Relaxed structures: In3GaN3As

Shear strain was applied to In3GaN3As between [001] and [100]. The strain is the decrease of the right angle between them, in hundredths of a radian. Indices refer to the conventional cell of the ordered crystal (Amm2). Only the atoms relaxed in the strained cells.

In3GaN3As (Amm2), relaxed in revPBE+D3(BJ) (GPAW):
{"group": "Amm2", "cell": {"a": 3.672, "b": 7.281, "c": 10.353}, "sites": [["As", "2b", 0.5, 0, 0.3832], ["Ga", "2a", 0, 0, 0.5255], ["In", "2a", 0, 0, 0.9979], ["In", "4e", 0.5, 0.2254, 0.7371], ["N", "2b", 0.5, 0, 0.8776], ["N", "4d", 0, 0.239, 0.6208]]}

In3GaN3As (Amm2), relaxed in TPSS (VASP):
{"group": "Amm2", "cell": {"a": 3.7, "b": 7.304, "c": 10.416}, "sites": [["As", "2b", 0.5, 0, 0.3849], ["Ga", "2a", 0, 0, 0.5252], ["In", "2a", 0, 0, 0.9981], ["In", "4e", 0.5, 0.2254, 0.737], ["N", "2b", 0.5, 0, 0.8784], ["N", "4d", 0, 0.2344, 0.6197]]}

In3GaN3As (Amm2), +1.5% shear strain between [001] and [100], relaxed in PBEsol (Quantum ESPRESSO):
{"group": "Cm", "cell": {"a": 10.333, "b": 7.238, "c": 3.646, "beta": 90.86}, "sites": [["As", "2a", 0.116, 0.5, 0.5115], ["Ga", "2a", 0.4734, 0, 0.0061], ["In", "2a", 0.0024, 0, 0.9956], ["In", "4b", 0.2629, 0.2252, 0.4949], ["N", "2a", 0.1225, 0, 0.498], ["N", "4b", 0.38, 0.2358, 0.9995]]}

In3GaN3As (Amm2), +1.5% shear strain between [001] and [100], relaxed in revPBE+D3(BJ) (GPAW):
{"group": "Cm", "cell": {"a": 10.353, "b": 7.281, "c": 3.672, "beta": 90.86}, "sites": [["As", "2a", 0.1169, 0.5, 0.5119], ["Ga", "2a", 0.4745, 0, 0.0065], ["In", "2a", 0.002, 0, 0.9955], ["In", "4b", 0.2629, 0.2254, 0.4947], ["N", "2a", 0.1224, 0, 0.4981], ["N", "4b", 0.3792, 0.239, 0.9993]]}

In3GaN3As (Amm2), +1.5% shear strain between [001] and [100], relaxed in TPSS (VASP):
{"group": "Cm", "cell": {"a": 10.418, "b": 7.304, "c": 3.7, "beta": 90.86}, "sites": [["As", "2a", 0.1151, 0.5, 0.5116], ["Ga", "2a", 0.4747, 0, 0.0064], ["In", "2a", 0.002, 0, 0.9954], ["In", "4b", 0.2629, 0.2255, 0.4949], ["N", "2a", 0.1217, 0, 0.4979], ["N", "4b", 0.3803, 0.2344, 0.9994]]}

In3GaN3As (Amm2), +3% shear strain between [001] and [100], relaxed in PBEsol (Quantum ESPRESSO):
{"group": "Cm", "cell": {"a": 10.334, "b": 7.238, "c": 3.646, "beta": 91.72}, "sites": [["As", "2a", 0.1161, 0.5, 0.5227], ["Ga", "2a", 0.4733, 0, 0.012], ["In", "2a", 0.0024, 0, 0.9913], ["In", "4b", 0.2628, 0.2255, 0.4899], ["N", "2a", 0.1226, 0, 0.4961], ["N", "4b", 0.38, 0.2359, 0.999]]}

In3GaN3As (Amm2), +3% shear strain between [001] and [100], relaxed in revPBE+D3(BJ) (GPAW):
{"group": "Cm", "cell": {"a": 10.354, "b": 7.281, "c": 3.672, "beta": 91.72}, "sites": [["As", "2a", 0.1171, 0.5, 0.5235], ["Ga", "2a", 0.4746, 0, 0.0127], ["In", "2a", 0.0019, 0, 0.9912], ["In", "4b", 0.2628, 0.2255, 0.4894], ["N", "2a", 0.1224, 0, 0.4963], ["N", "4b", 0.3792, 0.239, 0.9988]]}

In3GaN3As (Amm2), +3% shear strain between [001] and [100], relaxed in TPSS (VASP):
{"group": "Cm", "cell": {"a": 10.418, "b": 7.304, "c": 3.7, "beta": 91.72}, "sites": [["As", "2a", 0.1154, 0.5, 0.5224], ["Ga", "2a", 0.4747, 0, 0.0121], ["In", "2a", 0.0018, 0, 0.9911], ["In", "4b", 0.2628, 0.2255, 0.4901], ["N", "2a", 0.1217, 0, 0.4961], ["N", "4b", 0.3803, 0.2344, 0.9991]]}

In3GaN3As (Amm2), +4.5% shear strain between [001] and [100], relaxed in PBEsol (Quantum ESPRESSO):
{"group": "Cm", "cell": {"a": 10.335, "b": 7.238, "c": 3.647, "beta": 92.58}, "sites": [["As", "2a", 0.1166, 0.5, 0.5339], ["Ga", "2a", 0.4736, 0, 0.0179], ["In", "2a", 0.002, 0, 0.987], ["In", "4b", 0.2626, 0.2255, 0.485], ["N", "2a", 0.1225, 0, 0.4942], ["N", "4b", 0.38, 0.2357, 0.9986]]}

In3GaN3As (Amm2), +4.5% shear strain between [001] and [100], relaxed in revPBE+D3(BJ) (GPAW):
{"group": "Cm", "cell": {"a": 10.355, "b": 7.281, "c": 3.673, "beta": 92.58}, "sites": [["As", "2a", 0.1176, 0.5, 0.5346], ["Ga", "2a", 0.4746, 0, 0.0186], ["In", "2a", 0.0018, 0, 0.9869], ["In", "4b", 0.2626, 0.2256, 0.4843], ["N", "2a", 0.1225, 0, 0.4946], ["N", "4b", 0.3792, 0.2389, 0.9983]]}

In3GaN3As (Amm2), +4.5% shear strain between [001] and [100], relaxed in TPSS (VASP):
{"group": "Cm", "cell": {"a": 10.42, "b": 7.304, "c": 3.701, "beta": 92.58}, "sites": [["As", "2a", 0.1158, 0.5, 0.5336], ["Ga", "2a", 0.4747, 0, 0.0182], ["In", "2a", 0.0016, 0, 0.9866], ["In", "4b", 0.2627, 0.2256, 0.4851], ["N", "2a", 0.1217, 0, 0.4942], ["N", "4b", 0.3803, 0.2343, 0.9986]]}
